Relaxed structures: Ti5B2Se

One point defect at a time was put into Ti5B2Se: Se-on-Ti antisite (3-fold site); H interstitial. The perfect cell has 32 atoms. Its lattice was held, and the atoms relaxed.

Ti5B2Se (I4/mcm), relaxed in r2SCAN (VASP):
{"group": "I4/mcm", "cell": {"a": 6.084, "c": 11.501}, "sites": [["B", "8h", 0.1118, 0.3882, 0], ["Se", "4a", 0, 0, 0.25], ["Ti", "4c", 0, 0, 0], ["Ti", "16l", 0.1711, 0.3289, 0.3664]]}

Ti5B2Se (I4/mcm), relaxed in PBEsol (VASP):
{"group": "I4/mcm", "cell": {"a": 6.032, "c": 11.395}, "sites": [["B", "8h", 0.1114, 0.3886, 0], ["Se", "4a", 0, 0, 0.25], ["Ti", "4c", 0, 0, 0], ["Ti", "16l", 0.1717, 0.3283, 0.3664]]}

A neutral Se-on-Ti antisite (3-fold site) in Ti5B2Se (I4/mcm), 32-atom cell, relaxed in r2SCAN (VASP):
32
Lattice="-3.0422 -3.0422 -5.7505 -3.0422 -3.0422 5.7505 -6.0844 6.0844 0" pbc="T T T"
Ti -4.179 -1.136 -4.3
Ti -8.055 1.072 -4.215
Se -6.089 0.029 -2.899
Se -9.098 3.037 -2.899
Ti -5.084 -2.042 -1.674
Ti -1.969 -1.092 -1.529
Ti -8.01 -0.963 -1.499
Ti -10.089 1.116 -1.499
Ti -4.134 1.073 -1.529
Ti -7.109 2.017 -1.516
B -5.484 -3.769 -0.269
B -6.812 -2.441 -0.269
B -3.62 -0.578 -0.094
B -2.351 0.692 -0.073
Ti -6.068 -6.061 -0.026
Ti -9.103 -3.026 -0.026
B -9.76 -0.633 0.023
B -5.397 2.37 0.01
B -6.756 3.729 0.01
Ti -3.147 -2.929 0.099
Ti -5.971 -0.104 0.099
B -8.409 0.717 0.053
Ti -1.967 -0.965 1.519
Ti -4.007 1.075 1.519
Ti -7.109 2.017 1.492
Ti -8.03 -1.049 1.556
Ti -10.176 1.097 1.556
Se -5.578 -2.536 2.21
Se -6.116 0.238 2.932
Se -8.889 3.011 2.932
Ti -4.145 -1.103 4.028
Ti -8.074 1.052 4.278

A neutral Se-on-Ti antisite (3-fold site) in Ti5B2Se (I4/mcm), 32-atom cell, relaxed in PBEsol (VASP):
32
Lattice="-3.0161 -3.0161 -5.6977 -3.0161 -3.0161 5.6977 -6.0321 6.0321 0" pbc="T T T"
Ti -4.145 -1.129 -4.245
Ti -7.99 1.058 -4.172
Se -6.038 0.03 -2.87
Se -9.018 3.01 -2.87
Ti -5.027 -2.011 -1.647
Ti -1.952 -1.071 -1.532
Ti -7.944 -0.96 -1.487
Ti -10.009 1.105 -1.487
Ti -4.087 1.064 -1.532
Ti -7.053 1.995 -1.505
B -5.432 -3.738 -0.24
B -6.754 -2.415 -0.24
B -3.593 -0.576 -0.104
B -2.329 0.687 -0.074
Ti -6.015 -6.014 -0.02
Ti -9.03 -2.999 -0.02
B -9.677 -0.629 0.028
B -8.339 0.709 0.048
B -5.355 2.346 0.006
B -6.702 3.693 0.006
Ti -3.122 -2.902 0.101
Ti -5.918 -0.106 0.101
Ti -7.956 -1.044 1.539
Ti -1.948 -0.964 1.508
Ti -10.092 1.092 1.539
Ti -3.98 1.068 1.508
Ti -7.054 1.994 1.487
Se -5.503 -2.487 2.114
Se -6.062 0.218 2.91
Se -8.831 2.986 2.91
Ti -4.106 -1.09 4.004
Ti -7.999 1.049 4.236

A neutral H interstitial in Ti5B2Se (I4/mcm), 32-atom cell, relaxed in r2SCAN (VASP):
{"group": "Amm2", "cell": {"a": 8.605, "b": 8.605, "c": 11.501}, "sites": [["B", "4c", 0.1117, 0, 0.7496], ["B", "4c", 0.3883, 0, 0.2498], ["B", "4d", 0, 0.1114, 0.2504], ["B", "4e", 0.5, 0.1121, 0.7502], ["H", "2a", 0, 0, 0.4999], ["Se", "8f", 0.2502, 0.2494, 0], ["Ti", "4c", 0.1704, 0, 0.117], ["Ti", "4c", 0.1712, 0, 0.3846], ["Ti", "4c", 0.3287, 0, 0.8836], ["Ti", "4c", 0.3314, 0, 0.6167], ["Ti", "4d", 0, 0.1687, 0.8825], ["Ti", "4d", 0, 0.1707, 0.6153], ["Ti", "4e", 0.5, 0.1707, 0.3838], ["Ti", "4e", 0.5, 0.1719, 0.1166], ["Ti", "8f", 0.2497, 0.2499, 0.25]]}

A neutral H interstitial in Ti5B2Se (I4/mcm), 32-atom cell, relaxed in PBEsol (VASP):
{"group": "Amm2", "cell": {"a": 8.531, "b": 8.531, "c": 11.395}, "sites": [["B", "4c", 0.1112, 0, 0.7497], ["B", "4c", 0.3887, 0, 0.2498], ["B", "4d", 0, 0.111, 0.2503], ["B", "4e", 0.5, 0.1116, 0.7501], ["H", "2a", 0, 0, 0.4999], ["Se", "8f", 0.2503, 0.2492, 0], ["Ti", "4c", 0.1709, 0, 0.117], ["Ti", "4c", 0.1716, 0, 0.385], ["Ti", "4c", 0.3281, 0, 0.8836], ["Ti", "4c", 0.3303, 0, 0.6167], ["Ti", "4d", 0, 0.1697, 0.8825], ["Ti", "4d", 0, 0.1712, 0.6149], ["Ti", "4e", 0.5, 0.1713, 0.3838], ["Ti", "4e", 0.5, 0.1724, 0.1166], ["Ti", "8f", 0.2497, 0.2499, 0.25]]}
